Trigonal Zr2ZnN from first principles

This crystal was modelled from Ti2ZnN (R-3m) by replacing Ti by Zr.

Structure relaxed by r2SCAN in a DFT program. Relaxed separately: PBEsol.

Computing times, on virtual CPUs of a shared AMD EPYC server
Method | k-points | One run
r2SCAN | 14×14×14 | 67 s on 1 CPU
PBEsol | 14×14×14 | 47 s on 1 CPU
r2SCAN+D3(BJ)-ATM | 14×14×14 | 52 s on 1 CPU
HSE06 | 11×11×11 | 33 s on 8 CPUs
HSE12s | 11×11×11 | 36 s on 8 CPUs
One run is the wall time to compute the 4-atom cell from scratch, at fixed geometry with those k-points, plus any analysis of its bands, orbitals and charges, which differs between methods.

The plasma energy is the unscreened one, from the bands' slopes on the Fermi surface, which was sampled on a fine grid of its own, and not on the k-mesh. It is not the plasmon's energy, which is shifted by transitions between bands. Among metals that have been measured, Drude fits to optical data mostly come within 10% of such values for simple and noble metals. They are up to about 40% lower for transition metals and their compounds, and lower still for strongly correlated ones. The mean over directions is a root mean square. The resistivity is only the part that phonons cause in a perfect, ordered crystal, by the Boltzmann equation with harmonic phonons and no thermal expansion. In tests, half of 74 compounds measured 1.1 to 2 times r2SCAN's value, or 1.2 to 2.1 times PBEsol's, in part from their defects. A quarter measured more, carbides often several times as much, and a few about a third less than was computed. The mean over directions is the inverse of the mean conductivity, and is near a polycrystal's value.

The crystal is trigonal (R-3m). Its primitive cell in extended XYZ format, in Å:
4
Lattice="1.6395 2.8396 0 -1.6395 2.8396 0 0 -1.8931 6.9075" pbc="T T T"
N 0 1.893 3.454
Zr 0 0 4.705
Zr 0 3.786 2.203
Zn 0 0 0

Formation energy (eV/atom): r2SCAN gives −1.085, PBEsol gives −1.075
Volume per atom (Å³): r2SCAN gives 16.08, PBEsol gives 15.71
Resistivity from phonons at 300 K (mean over directions), in μΩ cm: r2SCAN gives 38.5, PBEsol gives 43.0
Drude plasma energy (mean over directions), in eV: r2SCAN gives 3.93, PBEsol gives 3.85

It has no band gap in r2SCAN, and the states at the Fermi level are mainly Zr d. It has none in HSE06 or HSE12s either.

At 0 K, r2SCAN finds no imaginary vibration in a supercell of 500 atoms.